Relaxed structures: HfNiSi2

In HfNiSi2, one Ni atom in 8 was replaced by Co, Ag or Au. All runs used one cell of 32 atoms, in which the atoms and the lattice relaxed.

Co substituting for Ni in HfNiSi2 (P4/nmm), 1 in 8, spin-polarized, relaxed in r2SCAN:
{"group": "I-4m2", "cell": {"a": 7.339, "c": 17.539}, "sites": [["Co", "2a", 0, 0, 0], ["Hf", "8i", 0, 0.2487, 0.8697], ["Hf", "8i", 0, 0.2508, 0.3697], ["Ni", "2b", 0, 0, 0.5], ["Ni", "4f", 0, 0.5, 0.5006], ["Ni", "8g", 0.2482, 0.2482, 0.5], ["Si", "2c", 0, 0.5, 0.25], ["Si", "2d", 0, 0.5, 0.75], ["Si", "4e", 0, 0, 0.2503], ["Si", "8h", 0.2497, 0.2503, 0.25], ["Si", "8i", 0, 0.2498, 0.0768], ["Si", "8i", 0, 0.2503, 0.5786]]}

Co substituting for Ni in HfNiSi2 (P4/nmm), 1 in 8, spin-polarized, relaxed in PBEsol:
{"group": "I-4m2", "cell": {"a": 7.318, "c": 17.301}, "sites": [["Co", "2a", 0, 0, 0], ["Hf", "8i", 0, 0.2493, 0.8707], ["Hf", "8i", 0, 0.2502, 0.3703], ["Ni", "2b", 0, 0, 0.5], ["Ni", "4f", 0, 0.5, 0.5001], ["Ni", "8g", 0.2499, 0.2499, 0.5], ["Si", "2c", 0, 0.5, 0.25], ["Si", "2d", 0, 0.5, 0.75], ["Si", "4e", 0, 0, 0.2501], ["Si", "8h", 0.2496, 0.2504, 0.25], ["Si", "8i", 0, 0.2493, 0.0791], ["Si", "8i", 0, 0.2499, 0.5808]]}

Ag substituting for Ni in HfNiSi2 (P4/nmm), 1 in 8, relaxed in r2SCAN:
{"group": "I-4m2", "cell": {"a": 7.365, "c": 17.697}, "sites": [["Ag", "2a", 0, 0, 0], ["Hf", "8i", 0, 0.2452, 0.3687], ["Hf", "8i", 0, 0.2507, 0.8676], ["Ni", "2b", 0, 0, 0.5], ["Ni", "4f", 0, 0.5, 0.5001], ["Ni", "8g", 0.2476, 0.2476, 0.5], ["Si", "2c", 0, 0.5, 0.25], ["Si", "2d", 0, 0.5, 0.75], ["Si", "4e", 0, 0, 0.2497], ["Si", "8h", 0.2495, 0.2505, 0.75], ["Si", "8i", 0, 0.2515, 0.5764], ["Si", "8i", 0, 0.2622, 0.0845]]}

Ag substituting for Ni in HfNiSi2 (P4/nmm), 1 in 8, relaxed in PBEsol:
{"group": "I-4m2", "cell": {"a": 7.35, "c": 17.44}, "sites": [["Ag", "2a", 0, 0, 0], ["Hf", "8i", 0, 0.245, 0.3695], ["Hf", "8i", 0, 0.2511, 0.8685], ["Ni", "2b", 0, 0, 0.5], ["Ni", "4f", 0, 0.5, 0.0004], ["Ni", "8g", 0.2479, 0.2479, 0.5], ["Si", "2c", 0, 0.5, 0.25], ["Si", "2d", 0, 0.5, 0.75], ["Si", "4e", 0, 0, 0.2496], ["Si", "8h", 0.2494, 0.2506, 0.75], ["Si", "8i", 0, 0.2517, 0.5786], ["Si", "8i", 0, 0.2613, 0.0868]]}

Au substituting for Ni in HfNiSi2 (P4/nmm), 1 in 8, relaxed in r2SCAN:
{"group": "I-4m2", "cell": {"a": 7.369, "c": 17.698}, "sites": [["Au", "2a", 0, 0, 0], ["Hf", "8i", 0, 0.244, 0.3683], ["Hf", "8i", 0, 0.2517, 0.8679], ["Ni", "2b", 0, 0, 0.5], ["Ni", "4f", 0, 0.5, 0.0005], ["Ni", "8g", 0.248, 0.248, 0.5], ["Si", "2c", 0, 0.5, 0.25], ["Si", "2d", 0, 0.5, 0.75], ["Si", "4e", 0, 0, 0.2492], ["Si", "8h", 0.2493, 0.2507, 0.75], ["Si", "8i", 0, 0.2514, 0.5765], ["Si", "8i", 0, 0.2634, 0.0844]]}

Au substituting for Ni in HfNiSi2 (P4/nmm), 1 in 8, relaxed in PBEsol:
{"group": "I-4m2", "cell": {"a": 7.354, "c": 17.442}, "sites": [["Au", "2a", 0, 0, 0], ["Hf", "8i", 0, 0.2438, 0.3691], ["Hf", "8i", 0, 0.2519, 0.8687], ["Ni", "2b", 0, 0, 0.5], ["Ni", "4f", 0, 0.5, 0.001], ["Ni", "8g", 0.2484, 0.2484, 0.5], ["Si", "2c", 0, 0.5, 0.25], ["Si", "2d", 0, 0.5, 0.75], ["Si", "4e", 0, 0, 0.2492], ["Si", "8h", 0.2492, 0.2508, 0.75], ["Si", "8i", 0, 0.2517, 0.5786], ["Si", "8i", 0, 0.2627, 0.0872]]}
